Monoclinic Ta3MoIr4Si4 from first principles

The starting structure is that of TaIrSi (Pnma), with 1/4 of the Ta replaced by Mo in one ordered arrangement.

How was it computed?
GPAW relaxed the cell in PBE, with GPAW's PBE PAW data sets, plane waves to 550 eV, Gaussian smearing of 0.1 eV. That geometry also served for r2SCAN (VASP). A copy was also relaxed with the machine-learned potential PET-OMat-S.

Computing times, on virtual CPUs of a shared server
Method | k-points | One run
PBE (GPAW) | 5×9×5 | 4.9 min on 8 CPUs
r2SCAN (VASP) | 5×9×5 | not given
PET-OMat-S | n/a | under 1 s on 1 CPU
One run is the wall time to compute the 12-atom cell from scratch, at fixed geometry with those k-points, plus any analysis of its bands, orbitals and charges, which differs between methods.

The spins were started parallel, and another order may lie lower.

Where are the atoms?
data_Ta3MoIr4Si4
_symmetry_space_group_name_H-M 'Pm'
_symmetry_Int_Tables_number 6
_cell_length_a 6.385
_cell_length_b 3.823
_cell_length_c 7.285
_cell_angle_alpha 90
_cell_angle_beta 90.31
_cell_angle_gamma 90
loop_
_atom_site_label
_atom_site_fract_x
_atom_site_fract_y
_atom_site_fract_z
Si1 0.2348 0 0.1191
Si2 0.7321 0 0.3759
Si3 0.7603 0.5 0.8737
Si4 0.2753 0.5 0.6305
Mo1 0.4724 0 0.8306
Ta1 0.5232 0.5 0.169
Ta2 0.9766 0 0.6737
Ta3 0.0272 0.5 0.3292
Ir1 0.8531 0 0.0651
Ir2 0.3529 0 0.4348
Ir3 0.6494 0.5 0.5615
Ir4 0.1425 0.5 0.9368

What does the calculation predict?
Method | Formation energy (eV/atom) | Spin moment per atom (μB) | Volume per atom (Å³) | Bulk modulus (GPa)
PBE | −0.725 | 0.05 | 14.82 | n/a
PET-OMat-S | −0.744 | n/a | 14.79 | 253
r2SCAN | n/a | 0.07 | n/a | n/a

It has no band gap in PBE, and the states at the Fermi level are mainly Ta d, Ir d and Mo d.

What is known of its stability?
At 0 K, PET-OMat-S finds no imaginary vibration in a supercell of 48 atoms.